Relaxed structures: Ni2SiO4

In Ni2SiO4, one Si atom in 4 was replaced by Cr or Nb. All runs used one cell of 28 atoms, in which the atoms and the lattice relaxed.

Cr substituting for Si in Ni2SiO4 (Fd-3m), 1 in 4, spin-polarized, relaxed in r2SCAN:
{"group": "P-4m2", "cell": {"a": 5.719, "c": 8.095}, "sites": [["Cr", "1a", 0, 0, 0], ["Ni", "4j", 0, 0.2519, 0.6218], ["Ni", "4k", 0.2527, 0.5, 0.8723], ["O", "4j", 0, 0.2556, 0.87], ["O", "4j", 0, 0.2624, 0.3675], ["O", "4k", 0.236, 0.5, 0.1304], ["O", "4k", 0.263, 0.5, 0.6172], ["Si", "1c", 0.5, 0.5, 0.5], ["Si", "2g", 0, 0.5, 0.2496]]}

Cr substituting for Si in Ni2SiO4 (Fd-3m), 1 in 4, spin-polarized, relaxed in PBEsol (doubtful):
{"group": "P-4m2", "cell": {"a": 5.688, "c": 8.049}, "sites": [["Cr", "1a", 0, 0, 0], ["Ni", "4j", 0, 0.2506, 0.6237], ["Ni", "4k", 0.2506, 0.5, 0.8737], ["O", "4j", 0, 0.2526, 0.8725], ["O", "4j", 0, 0.26, 0.3678], ["O", "4k", 0.2378, 0.5, 0.1289], ["O", "4k", 0.2607, 0.5, 0.6186], ["Si", "1c", 0.5, 0.5, 0.5], ["Si", "2g", 0, 0.5, 0.2493]]}

Nb substituting for Si in Ni2SiO4 (Fd-3m), 1 in 4, spin-polarized, relaxed in r2SCAN:
{"group": "P-4m2", "cell": {"a": 5.762, "c": 8.185}, "sites": [["Nb", "1a", 0, 0, 0], ["Ni", "4j", 0, 0.2544, 0.6171], ["Ni", "4k", 0.2572, 0.5, 0.868], ["O", "4j", 0, 0.262, 0.3651], ["O", "4j", 0, 0.2638, 0.8631], ["O", "4k", 0.2313, 0.5, 0.1296], ["O", "4k", 0.2639, 0.5, 0.6151], ["Si", "1c", 0.5, 0.5, 0.5], ["Si", "2g", 0, 0.5, 0.2502]]}

Nb substituting for Si in Ni2SiO4 (Fd-3m), 1 in 4, spin-polarized, relaxed in PBEsol:
{"group": "P-4m2", "cell": {"a": 5.746, "c": 8.138}, "sites": [["Nb", "1a", 0, 0, 0], ["Ni", "4j", 0, 0.2543, 0.6171], ["Ni", "4k", 0.2577, 0.5, 0.8685], ["O", "4j", 0, 0.2601, 0.3653], ["O", "4j", 0, 0.2632, 0.8644], ["O", "4k", 0.2337, 0.5, 0.1282], ["O", "4k", 0.2622, 0.5, 0.6166], ["Si", "1c", 0.5, 0.5, 0.5], ["Si", "2g", 0, 0.5, 0.2503]]}
